Computed properties of MnFe2Co4Ni2 (P3m1)

This crystal was derived from MnFe2Co4Pd2 (P3m1; itself made from Co2Pd by substitution) by replacing Pd by Ni.

Our DFT code relaxed the cell in PBEsol, with our DFT code's soft PAW datasets, plane waves to 420 eV, Gaussian smearing of 0.1 eV. That geometry also served for the hybrid HSE06 (our DFT code) and r2SCAN (GPAW). A copy was also relaxed with the machine-learned potential PET-OMat-S.

Computing times, on virtual CPUs of a shared AMD EPYC server
Method | k-points | One run
PBEsol (our DFT code) | 15×15×2 | 2.4 min on 1 CPU
r2SCAN (GPAW) | 15×15×2 | not given
HSE06 (our DFT code) | 14×14×2 | 91 s on 16 CPUs
PET-OMat-S | n/a | under 1 s on 1 CPU
One run is the wall time to compute the 9-atom cell from scratch, at fixed geometry with those k-points, plus any analysis of its bands, orbitals and charges, which differs between methods.

The formation energy's elemental references include antiferromagnetic fcc Mn. HSE06 tends to make a metal's bands too wide and its moments too large, so a GGA is often nearer to measurement. The density of states is a broadened average over interpolated bands, and can be 20% or more from the value at the Fermi level itself. Bulk MnFe2Co4Ni2 was computed with parallel spins. At its relaxed geometry under PBEsol, the lower of two antiparallel starts ends about 15 meV per magnetic atom higher, and no other order was tried.

Property | Method and value
Formation energy (eV/atom) | PET-OMat-S gives 0.032
Spin moment per atom (μB) | HSE06 gives 2.04, r2SCAN gives 1.84
Volume per atom (Å³) | PET-OMat-S gives 10.99
Bulk modulus (GPa) | PET-OMat-S gives 151
Density of states at E_F (states/eV per atom) | HSE06 gives 0.30, r2SCAN gives 0.88

MS0 in the program VASP has no result, as it failed a test of convergence.

At 0 K, PBEsol finds no imaginary vibration at the zone centre. In PBEsol it is unstable against its elements.

The crystal is trigonal, P3m1 (No. 156), with a = 2.443 Å, c = 18.136 Å. Its sites are Mn 1a (0, 0, 0.3336); Fe 1b (1/3, 2/3, 0.5530), 1b (1/3, 2/3, 0.8900); Co 1b (1/3, 2/3, 0.2238), 1c (2/3, 1/3, 0.1139), 1c (2/3, 1/3, 0.4411), 1c (2/3, 1/3, 0.7767); Ni 1a (0, 0, 0.0025), 1a (0, 0, 0.6653).